Relaxed structures: KCrSeTe

One point defect at a time was put into KCrSeTe: Se vacancy; Te vacancy. The perfect cell has 28 atoms. Its lattice was held, and the atoms relaxed.

KCrSeTe (R3m), spin-polarized, relaxed in PBEsol:
{"group": "R3m", "cell": {"a": 3.928, "c": 22.776}, "sites": [["Cr", "3a", 0, 0, 0.5138], ["K", "3a", 0, 0, 0.9996], ["Se", "3a", 0, 0, 0.2349], ["Te", "3a", 0, 0, 0.7823]]}

KCrSeTe (R3m), spin-polarized, relaxed in r2SCAN+rVV10:
{"group": "R3m", "cell": {"a": 3.965, "c": 22.915}, "sites": [["Cr", "3a", 0, 0, 0.5135], ["K", "3a", 0, 0, 0.9999], ["Se", "3a", 0, 0, 0.2362], ["Te", "3a", 0, 0, 0.781]]}

A neutral Se vacancy in KCrSeTe (R3m), 28-atom cell, spin-polarized, relaxed in r2SCAN:
{"group": "R3", "cell": {"a": 10.554, "c": 23.083}, "sites": [["Cr", "3a", 0, 0, 0.5125], ["Cr", "9b", 0.0525, 0.7924, 0.1772], ["Cr", "9b", 0.1395, 0.4289, 0.5138], ["K", "3a", 0, 0, 0.0006], ["K", "9b", 0.0505, 0.8131, 0.6685], ["K", "9b", 0.1401, 0.4167, 0.9996], ["Se", "9b", 0.0428, 0.8067, 0.9033], ["Se", "9b", 0.1447, 0.4294, 0.2369], ["Te", "3a", 0, 0, 0.7824], ["Te", "9b", 0.0626, 0.8261, 0.4434], ["Te", "9b", 0.1493, 0.4357, 0.7854]]}

A neutral Se vacancy in KCrSeTe (R3m), 28-atom cell, spin-polarized, relaxed in PBEsol:
{"group": "R3", "cell": {"a": 10.391, "c": 22.776}, "sites": [["Cr", "3a", 0, 0, 0.5134], ["Cr", "9b", 0.0523, 0.7922, 0.1775], ["Cr", "9b", 0.1397, 0.429, 0.5142], ["K", "3a", 0, 0, 0.0002], ["K", "9b", 0.0509, 0.8131, 0.6685], ["K", "9b", 0.1413, 0.419, 0.9988], ["Se", "9b", 0.0428, 0.8068, 0.9023], ["Se", "9b", 0.1451, 0.4297, 0.2359], ["Te", "3a", 0, 0, 0.783], ["Te", "9b", 0.0617, 0.8255, 0.4446], ["Te", "9b", 0.1494, 0.4364, 0.7861]]}

A neutral Se vacancy in KCrSeTe (R3m), 28-atom cell, spin-polarized, relaxed in r2SCAN+rVV10:
{"group": "R3", "cell": {"a": 10.49, "c": 22.915}, "sites": [["Cr", "3a", 0, 0, 0.5127], ["Cr", "9b", 0.0521, 0.7931, 0.1775], ["Cr", "9b", 0.1397, 0.4289, 0.5138], ["K", "3a", 0, 0, 0.0009], ["K", "9b", 0.0511, 0.8132, 0.6688], ["K", "9b", 0.1417, 0.4188, 0.9991], ["Se", "9b", 0.0429, 0.807, 0.9036], ["Se", "9b", 0.1447, 0.4295, 0.2373], ["Te", "3a", 0, 0, 0.7819], ["Te", "9b", 0.0619, 0.8254, 0.4432], ["Te", "9b", 0.1488, 0.4355, 0.7848]]}

A neutral Te vacancy in KCrSeTe (R3m), 28-atom cell, spin-polarized, relaxed in r2SCAN:
{"group": "R3", "cell": {"a": 10.554, "c": 23.083}, "sites": [["Cr", "3a", 0, 0, 0.0843], ["Cr", "9b", 0.0452, 0.8067, 0.7507], ["Cr", "9b", 0.1347, 0.418, 0.089], ["K", "3a", 0, 0, 0.5723], ["K", "9b", 0.0562, 0.8096, 0.2379], ["K", "9b", 0.1454, 0.4296, 0.5701], ["Se", "3a", 0, 0, 0.806], ["Se", "9b", 0.0471, 0.8141, 0.4721], ["Se", "9b", 0.1557, 0.4307, 0.8093], ["Te", "9b", 0.0511, 0.8088, 0.0182], ["Te", "9b", 0.1401, 0.4257, 0.3522]]}

A neutral Te vacancy in KCrSeTe (R3m), 28-atom cell, spin-polarized, relaxed in PBEsol:
{"group": "R3", "cell": {"a": 10.391, "c": 22.776}, "sites": [["Cr", "3a", 0, 0, 0.0843], ["Cr", "9b", 0.0454, 0.8072, 0.7511], ["Cr", "9b", 0.1351, 0.4184, 0.0893], ["K", "3a", 0, 0, 0.5723], ["K", "9b", 0.055, 0.8095, 0.2381], ["K", "9b", 0.1454, 0.4294, 0.5699], ["Se", "3a", 0, 0, 0.8051], ["Se", "9b", 0.0468, 0.8138, 0.4712], ["Se", "9b", 0.1541, 0.4307, 0.808], ["Te", "9b", 0.0511, 0.8092, 0.0191], ["Te", "9b", 0.1398, 0.4259, 0.3531]]}

A neutral Te vacancy in KCrSeTe (R3m), 28-atom cell, spin-polarized, relaxed in r2SCAN+rVV10:
{"group": "R3", "cell": {"a": 10.49, "c": 22.915}, "sites": [["Cr", "3a", 0, 0, 0.0842], ["Cr", "9b", 0.0454, 0.8069, 0.7508], ["Cr", "9b", 0.1354, 0.419, 0.0888], ["K", "3a", 0, 0, 0.5724], ["K", "9b", 0.0558, 0.8109, 0.2384], ["K", "9b", 0.1455, 0.4294, 0.5702], ["Se", "3a", 0, 0, 0.8063], ["Se", "9b", 0.0468, 0.8135, 0.4725], ["Se", "9b", 0.1551, 0.4307, 0.8094], ["Te", "9b", 0.0512, 0.8088, 0.0177], ["Te", "9b", 0.1402, 0.4258, 0.3518]]}
